Relaxed structures: HgP4

Films of HgP4 with (010) faces were cut to different thicknesses. Each has the bulk's composition, and bare surfaces. The in-plane lattice was held at the bulk's, and all atoms relaxed.

The (010) surface of HgP4 (P21/c), 7.8 Å film, relaxed in r2SCAN:
15
Lattice="7.839 -0.0782 0 -1.5246 5.2899 0 0 0 20.448" pbc="T T F"
P 0.715 0.705 6.747
P 6.226 3.679 7.102
Hg 2.806 0.748 8.108
P -0.313 2.2 8.256
P 4.726 4.182 8.671
P 0.98 3.67 9.152
P 4.119 2.278 9.673
Hg 6.313 5.211 10.224
P 2.193 2.932 10.775
P 5.332 1.54 11.296
P 1.586 1.028 11.777
P 6.625 3.01 12.192
Hg 3.506 4.461 12.34
P 0.086 1.531 13.346
P 5.597 4.505 13.701

The (010) surface of HgP4 (P21/c), 7.8 Å film, relaxed in PBEsol:
15
Lattice="7.725 -0.0048 0 -1.4539 5.1907 0 0 0 20.448" pbc="T T F"
P 0.736 0.665 6.756
P 6.162 3.671 7.099
Hg 2.814 0.684 8.15
P -0.308 2.093 8.268
P 4.654 4.215 8.654
P 0.901 3.606 9.228
P 4.079 2.293 9.638
Hg 6.27 5.185 10.224
P 2.189 2.891 10.81
P 5.367 1.578 11.221
P 1.615 0.969 11.794
P 6.577 3.091 12.18
Hg 3.455 4.5 12.298
P 0.106 1.513 13.349
P 5.532 4.519 13.692

The (010) surface of HgP4 (P21/c), 10.4 Å film, relaxed in r2SCAN:
20
Lattice="7.839 -0.0782 0 -1.5246 5.2899 0 0 0 23.0431" pbc="T T F"
P 0.905 0.637 6.756
P 6.38 3.637 7.144
Hg 2.993 0.666 8.113
P -0.17 2.098 8.228
P 5.07 4.125 8.867
P 1.096 3.597 9.147
P 4.329 2.187 9.66
Hg -1.094 4.956 10.584
P 2.424 2.952 10.692
P 5.703 1.23 11.116
P 1.784 1.269 11.928
P 6.344 2.913 12.351
Hg 2.825 4.917 12.46
P 0.41 2.226 13.384
P 5.016 3.558 13.897
P 1.151 4.164 14.176
P 3.749 2.059 14.816
Hg 6.912 0.627 14.931
P 2.461 3.676 15.9
P 4.824 0.598 16.288

The (010) surface of HgP4 (P21/c), 10.4 Å film, relaxed in PBEsol:
20
Lattice="7.725 -0.0048 0 -1.4539 5.1907 0 0 0 23.0431" pbc="T T F"
P 0.855 0.628 6.792
P 6.262 3.664 7.187
Hg 2.943 0.716 8.136
P -0.217 2.029 8.294
P 5.013 4.201 8.947
P 1.091 3.548 9.151
P 4.279 2.219 9.657
Hg -0.862 4.779 10.6
P 2.406 2.915 10.739
P 5.705 1.219 11.042
P 1.842 1.222 12.002
P 6.269 2.913 12.305
Hg 3.001 4.777 12.444
P 0.417 2.222 13.386
P 4.953 3.546 13.893
P 1.151 4.204 14.096
P 3.646 2.026 14.749
Hg 6.806 0.714 14.908
P 2.4 3.667 15.857
P 4.718 0.626 16.252

The (010) surface of HgP4 (P21/c), 13.0 Å film, relaxed in r2SCAN:
25
Lattice="7.839 -0.0782 0 -1.5246 5.2899 0 0 0 25.6396" pbc="T T F"
P 0.691 0.75 6.765
P 6.179 3.743 7.144
Hg 2.782 0.795 8.119
P -0.372 2.213 8.249
P 4.86 4.234 8.857
P 0.918 3.714 9.134
P 4.109 2.311 9.677
Hg -1.273 5.04 10.527
P 2.255 3.15 10.712
P 5.382 1.323 11.228
P 1.563 1.409 11.83
P 6.153 3.034 12.339
Hg 2.393 5.249 12.82
P 0.158 2.175 13.3
P 4.748 3.8 13.809
P 0.929 3.886 14.411
P 4.056 2.059 14.928
Hg 7.583 0.169 15.113
P 2.202 2.898 15.962
P 5.393 1.495 16.505
P 1.45 0.975 16.782
P 6.683 2.996 17.391
Hg 3.529 4.414 17.521
P 0.132 1.466 18.495
P 5.62 4.459 18.874

The (010) surface of HgP4 (P21/c), 13.0 Å film, relaxed in PBEsol:
25
Lattice="7.725 -0.0048 0 -1.4539 5.1907 0 0 0 25.6396" pbc="T T F"
P 0.644 0.751 6.814
P 6.062 3.777 7.195
Hg 2.73 0.869 8.164
P -0.419 2.149 8.325
P 4.805 4.322 8.945
P 0.926 3.667 9.132
P 4.071 2.357 9.701
Hg -1.054 4.852 10.547
P 2.238 3.156 10.776
P 5.365 1.308 11.192
P 1.596 1.384 11.867
P 6.091 3.039 12.313
Hg 2.407 5.187 12.82
P 0.176 2.144 13.327
P 4.671 3.799 13.772
P 0.903 3.875 14.448
P 4.029 2.028 14.863
Hg 7.322 0.331 15.093
P 2.197 2.826 15.938
P 5.341 1.517 16.507
P 1.462 0.861 16.694
P 6.686 3.034 17.315
Hg 3.537 4.315 17.476
P 0.205 1.406 18.445
P 5.623 4.433 18.825

The (010) surface of HgP4 (P21/c), 15.6 Å film, relaxed in r2SCAN:
30
Lattice="7.839 -0.0782 0 -1.5246 5.2899 0 0 0 28.2346" pbc="T T F"
P 0.816 0.675 6.762
P 6.301 3.669 7.144
Hg 2.909 0.724 8.114
P -0.248 2.136 8.244
P 4.99 4.159 8.864
P 1.052 3.636 9.116
P 4.234 2.238 9.679
Hg -1.122 4.935 10.524
P 2.377 3.071 10.705
P 5.523 1.265 11.226
P 1.686 1.329 11.816
P 6.316 2.952 12.361
Hg 2.53 5.194 12.77
P 0.274 2.018 13.317
P 5.002 3.747 13.923
P 1.082 3.786 14.312
P 4.194 1.98 14.919
Hg -1.387 5.231 15.465
P 2.396 2.991 15.875
P 5.607 1.29 16.418
P 1.604 1.305 17.009
P 6.296 3.032 17.531
Hg 2.797 4.897 17.712
P 0.315 2.277 18.556
P 4.971 3.597 19.118
P 1.071 4.198 19.372
P 3.672 2.097 19.991
Hg 6.829 0.685 20.121
P 2.382 3.708 21.092
P 4.736 0.636 21.473

The (010) surface of HgP4 (P21/c), 15.6 Å film, relaxed in PBEsol:
30
Lattice="7.725 -0.0048 0 -1.4539 5.1907 0 0 0 28.2346" pbc="T T F"
P 0.754 0.675 6.839
P 6.166 3.709 7.231
Hg 2.842 0.799 8.185
P -0.307 2.074 8.348
P 4.929 4.259 8.993
P 1.046 3.588 9.143
P 4.174 2.293 9.726
Hg -0.907 4.764 10.587
P 2.333 3.054 10.799
P 5.519 1.266 11.177
P 1.73 1.29 11.921
P 6.232 2.958 12.358
Hg 2.712 5.034 12.767
P 0.255 1.948 13.383
P 4.932 3.76 13.939
P 1.07 3.762 14.297
P 4.117 1.945 14.853
Hg -1.151 5.036 15.468
P 2.37 2.96 15.878
P 5.593 1.288 16.315
P 1.657 1.269 17.058
P 6.196 3.052 17.436
Hg 2.956 4.761 17.649
P 0.311 2.295 18.509
P 4.908 3.585 19.092
P 1.066 4.261 19.243
P 3.556 2.071 19.887
Hg 6.704 0.795 20.049
P 2.303 3.711 21.004
P 4.617 0.672 21.396
